Relaxed structures: Cd3Zn4O7

In Cd3Zn4O7, one Zn atom in 12 (site 1 of 4) was replaced by Mg, Fe or Ga. All runs used one cell of 42 atoms, in which the atoms and the lattice relaxed.

Mg substituting for Zn (site 1 of 4) in Cd3Zn4O7 (Cm), 1 in 12, relaxed in r2SCAN:
42
Lattice="5.0064 2.8907 -0.0008 -0.0003 -5.7808 -0.0001 1.6719 -0.9636 -19.6884" pbc="T T T"
Zn 3.34 -3.854 -19.477
Zn 1.672 -0.964 -19.477
Mg 5.009 -0.964 -19.478
O 3.34 -3.854 -17.519
O 1.672 -0.964 -17.519
O 5.009 -0.964 -17.526
Zn 1.665 -2.894 -16.904
Zn 5.009 -2.883 -16.904
Zn 3.347 -0.004 -16.904
O 1.673 -2.89 -14.969
O 5.009 -2.892 -14.97
O 3.339 0.001 -14.97
Cd 1.671 -4.817 -14.003
Cd 3.341 -1.926 -14.003
Cd 5.009 0.963 -14.003
O 1.67 -4.818 -11.809
O 3.339 -1.927 -11.809
O 5.008 0.963 -11.809
Zn 3.339 -3.854 -11.197
Zn 1.67 -0.964 -11.197
Zn 5.008 -0.964 -11.197
O 3.339 -3.854 -9.243
O 1.67 -0.964 -9.243
O 5.008 -0.963 -9.243
Zn 1.67 -2.891 -8.634
Zn 5.008 -2.89 -8.634
Zn 3.339 0 -8.635
O 1.67 -2.89 -6.699
O 5.007 -2.89 -6.7
O 3.339 0 -6.701
Cd 1.67 -4.817 -5.734
Cd 3.339 -1.926 -5.734
Cd 5.007 0.964 -5.735
O 1.671 -4.818 -3.566
O 3.337 -1.923 -3.566
O 5.003 0.963 -3.566
Cd 3.337 -3.847 -2.591
Cd 1.663 -0.966 -2.591
Cd 5.011 -0.966 -2.592
O 3.337 -3.86 -0.398
O 1.674 -0.961 -0.398
O 5.001 -0.96 -0.398

Mg substituting for Zn (site 1 of 4) in Cd3Zn4O7 (Cm), 1 in 12, relaxed in PBEsol:
42
Lattice="4.9953 2.8843 0 -0.0002 -5.7684 -0.0004 1.6657 -0.9627 -19.6395" pbc="T T T"
Zn 3.332 -3.847 -19.434
Zn 1.667 -0.963 -19.434
Mg 4.997 -0.963 -19.437
O 3.331 -3.847 -17.475
O 1.666 -0.963 -17.474
O 4.996 -0.962 -17.477
Zn 1.66 -2.889 -16.862
Zn 4.996 -2.878 -16.862
Zn 3.338 -0.005 -16.862
O 1.667 -2.884 -14.928
O 4.996 -2.887 -14.929
O 3.329 0 -14.928
Cd 1.664 -4.807 -13.965
Cd 3.332 -1.923 -13.965
Cd 4.996 0.959 -13.965
O 1.665 -4.808 -11.777
O 3.33 -1.923 -11.777
O 4.995 0.961 -11.777
Zn 3.33 -3.846 -11.176
Zn 1.665 -0.962 -11.176
Zn 4.995 -0.962 -11.175
O 3.33 -3.846 -9.217
O 1.664 -0.962 -9.217
O 4.995 -0.962 -9.217
Zn 1.664 -2.885 -8.614
Zn 4.995 -2.885 -8.614
Zn 3.33 0 -8.614
O 1.664 -2.885 -6.679
O 4.994 -2.885 -6.679
O 3.329 0 -6.68
Cd 1.664 -4.808 -5.714
Cd 3.329 -1.923 -5.714
Cd 4.994 0.961 -5.714
O 1.669 -4.809 -3.56
O 3.331 -1.92 -3.56
O 4.993 0.959 -3.559
Cd 3.331 -3.84 -2.585
Cd 1.661 -0.965 -2.584
Cd 5.002 -0.965 -2.584
O 3.331 -3.844 -0.402
O 1.665 -0.962 -0.402
O 4.998 -0.962 -0.402

Fe substituting for Zn (site 1 of 4) in Cd3Zn4O7 (Cm), 1 in 12, spin-polarized, relaxed in r2SCAN:
42
Lattice="5.0086 2.8888 0.0032 0.0025 -5.782 0.0032 1.6516 -0.9535 -19.7319" pbc="T T T"
Zn 3.316 -3.84 -19.522
Zn 1.644 -0.95 -19.525
Fe 4.979 -0.949 -19.488
O 3.333 -3.85 -17.567
O 1.661 -0.96 -17.57
O 5.006 -0.963 -17.59
Zn 1.69 -2.871 -16.923
Zn 5.003 -2.92 -16.92
Zn 3.304 0.019 -16.927
O 1.659 -2.889 -15.011
O 5.003 -2.883 -15.008
O 3.336 0.001 -15.014
Cd 1.667 -4.816 -14.019
Cd 3.33 -1.924 -14.018
Cd 5 0.969 -14.018
O 1.664 -4.814 -11.839
O 3.332 -1.924 -11.839
O 5.001 0.967 -11.839
Zn 3.333 -3.851 -11.212
Zn 1.662 -0.96 -11.215
Zn 5.002 -0.961 -11.213
O 3.333 -3.85 -9.265
O 1.661 -0.96 -9.268
O 5.001 -0.96 -9.265
Zn 1.662 -2.887 -8.649
Zn 5.003 -2.888 -8.646
Zn 3.33 0.004 -8.65
O 1.663 -2.889 -6.718
O 5.005 -2.887 -6.714
O 3.328 0.005 -6.718
Cd 3.332 -1.923 -5.753
Cd 5 0.966 -5.754
Cd 1.663 -4.814 -5.743
O 1.665 -4.815 -3.563
O 3.335 -1.92 -3.574
O 4.998 0.961 -3.574
Cd 3.337 -3.844 -2.621
Cd 1.658 -0.967 -2.625
Cd 5.004 -0.963 -2.612
O 1.713 -0.931 -0.355
O 3.331 1.871 -0.354
O 4.953 -0.933 -0.341

Fe substituting for Zn (site 1 of 4) in Cd3Zn4O7 (Cm), 1 in 12, spin-polarized, relaxed in PBEsol:
42
Lattice="4.9978 2.8849 0.0002 0.0004 -5.7705 0.0005 1.6645 -0.9602 -19.6635" pbc="T T T"
Zn 3.332 -3.846 -19.464
Zn 1.666 -0.96 -19.464
Fe 4.998 -0.961 -19.434
O 3.33 -3.846 -17.512
O 1.664 -0.96 -17.512
O 4.995 -0.961 -17.54
Zn 1.689 -2.869 -16.874
Zn 4.996 -2.914 -16.873
Zn 3.304 0.016 -16.874
O 1.659 -2.888 -14.962
O 4.996 -2.878 -14.962
O 3.336 -0.002 -14.962
Cd 1.668 -4.81 -13.973
Cd 3.326 -1.925 -13.974
Cd 4.996 0.967 -13.974
O 1.665 -4.808 -11.803
O 3.33 -1.923 -11.803
O 4.996 0.963 -11.803
Zn 3.33 -3.846 -11.182
Zn 1.664 -0.961 -11.182
Zn 4.996 -0.961 -11.183
O 3.331 -3.846 -9.233
O 1.665 -0.961 -9.234
O 4.997 -0.961 -9.234
Zn 1.665 -2.885 -8.62
Zn 4.997 -2.885 -8.619
Zn 3.331 0.001 -8.62
O 1.666 -2.885 -6.689
O 4.998 -2.885 -6.688
O 3.332 0 -6.689
Cd 1.666 -4.809 -5.726
Cd 3.332 -1.923 -5.726
Cd 4.998 0.962 -5.725
O 1.671 -4.81 -3.557
O 3.333 -1.92 -3.556
O 4.997 0.961 -3.556
Cd 3.333 -3.842 -2.609
Cd 1.663 -0.964 -2.609
Cd 5.004 -0.965 -2.61
O 1.723 -0.93 -0.351
O 4.943 -0.93 -0.353
O 3.333 1.859 -0.352

Ga substituting for Zn (site 1 of 4) in Cd3Zn4O7 (Cm), 1 in 12, relaxed in r2SCAN:
42
Lattice="5.0023 2.8881 0 -0.0001 -5.7761 0.0003 1.6669 -0.9618 -19.7663" pbc="T T T"
Zn 3.334 -3.85 -19.551
Zn 1.667 -0.962 -19.551
Ga 5.002 -0.962 -19.521
O 5.001 -0.961 -17.656
O 3.334 -3.85 -17.601
O 1.666 -0.961 -17.601
Zn 1.695 -2.871 -16.954
Zn 5.001 -2.919 -16.954
Zn 3.306 0.017 -16.954
O 1.659 -2.892 -15.043
O 5.002 -2.878 -15.043
O 3.342 -0.004 -15.043
Cd 1.672 -4.816 -14.044
Cd 3.329 -1.927 -14.045
Cd 5.002 0.97 -14.045
O 1.666 -4.813 -11.867
O 3.333 -1.925 -11.867
O 5.001 0.964 -11.868
Zn 3.333 -3.85 -11.235
Zn 1.666 -0.962 -11.236
Zn 5.001 -0.962 -11.237
O 3.334 -3.85 -9.29
O 1.667 -0.962 -9.29
O 5.001 -0.962 -9.292
Zn 1.666 -2.887 -8.667
Zn 5.001 -2.887 -8.667
Zn 3.334 0.001 -8.666
O 1.667 -2.888 -6.738
O 5.002 -2.888 -6.738
O 3.335 0 -6.737
Cd 1.667 -4.813 -5.763
Cd 3.335 -1.926 -5.763
Cd 5.003 0.963 -5.763
O 1.669 -4.814 -3.584
O 3.337 -1.927 -3.585
O 5.005 0.962 -3.585
Cd 3.337 -3.85 -2.629
Cd 1.668 -0.965 -2.629
Cd 5.006 -0.965 -2.628
O 1.765 -0.906 -0.328
O 4.905 -0.906 -0.328
O 3.335 1.813 -0.328

Ga substituting for Zn (site 1 of 4) in Cd3Zn4O7 (Cm), 1 in 12, relaxed in PBEsol:
42
Lattice="4.9936 2.8833 0.0003 -0.0002 -5.7663 0 1.6634 -0.9611 -19.7006" pbc="T T T"
Zn 3.328 -3.844 -19.491
Zn 1.664 -0.961 -19.492
Ga 4.993 -0.961 -19.466
O 4.992 -0.961 -17.594
O 3.328 -3.844 -17.542
O 1.663 -0.961 -17.542
Zn 1.691 -2.867 -16.899
Zn 4.992 -2.915 -16.899
Zn 3.3 0.016 -16.899
O 1.655 -2.888 -14.989
O 4.992 -2.873 -14.989
O 3.336 -0.005 -14.989
Cd 1.669 -4.809 -13.996
Cd 3.322 -1.926 -13.996
Cd 4.992 0.968 -13.996
O 1.663 -4.805 -11.827
O 3.326 -1.921 -11.827
O 4.991 0.963 -11.827
Zn 3.327 -3.843 -11.202
Zn 1.662 -0.96 -11.202
Zn 4.991 -0.96 -11.204
O 3.327 -3.844 -9.255
O 1.663 -0.96 -9.255
O 4.992 -0.96 -9.256
Zn 1.662 -2.883 -8.637
Zn 4.992 -2.882 -8.637
Zn 3.328 0 -8.636
O 1.664 -2.883 -6.708
O 4.993 -2.883 -6.708
O 3.329 0 -6.707
Cd 1.663 -4.805 -5.74
Cd 3.328 -1.923 -5.74
Cd 4.994 0.961 -5.739
O 1.666 -4.806 -3.571
O 3.332 -1.925 -3.571
O 4.998 0.961 -3.571
Cd 3.332 -3.845 -2.622
Cd 1.667 -0.963 -2.622
Cd 4.997 -0.963 -2.621
O 1.754 -0.91 -0.34
O 4.905 -0.91 -0.34
O 3.33 1.819 -0.34
